Relaxed structures: In2AlGaN4

In In2AlGaN4, every N atom was replaced by P, As or Sb. Each began in the structure of In2AlGaN4, and the atoms and the lattice relaxed within its symmetry.

In2AlGaP4 (Pm), relaxed in PBE (VASP):
{"group": "Pm", "cell": {"a": 6.621, "b": 4.038, "c": 7.022, "beta": 90.1}, "sites": [["Al", "1b", 0.5011, 0.5, 0.9212], ["Ga", "1a", 0.9998, 0, 0.0789], ["In", "1a", 0.5002, 0, 0.4097], ["In", "1b", 0, 0.5, 0.5901], ["P", "1a", 0.1145, 0, 0.3994], ["P", "1a", 0.6339, 0, 0.0649], ["P", "1b", 0.1361, 0.5, 0.9343], ["P", "1b", 0.6142, 0.5, 0.6015]]}

In2AlGaAs4 (Pm), relaxed in PBE (VASP):
{"group": "Pm", "cell": {"a": 6.899, "b": 4.203, "c": 7.306, "beta": 90.09}, "sites": [["Al", "1b", 0.5008, 0.5, 0.921], ["As", "1a", 0.1153, 0, 0.4004], ["As", "1a", 0.6333, 0, 0.0655], ["As", "1b", 0.1358, 0.5, 0.9336], ["As", "1b", 0.6151, 0.5, 0.6006], ["Ga", "1a", 0.9995, 0, 0.0788], ["In", "1a", 0.5002, 0, 0.4097], ["In", "1b", 0, 0.5, 0.5903]]}

In2AlGaSb4 (Pm), relaxed in PBE (VASP):
{"group": "Pm", "cell": {"a": 7.447, "b": 4.529, "c": 7.869, "beta": 90.05}, "sites": [["Al", "1b", 0.5005, 0.5, 0.9208], ["Ga", "1a", 0.9998, 0, 0.0794], ["In", "1a", 0.4995, 0, 0.4101], ["In", "1b", 0.9996, 0.5, 0.5897], ["Sb", "1a", 0.1165, 0, 0.4023], ["Sb", "1a", 0.6337, 0, 0.0688], ["Sb", "1b", 0.1337, 0.5, 0.9314], ["Sb", "1b", 0.6166, 0.5, 0.5976]]}
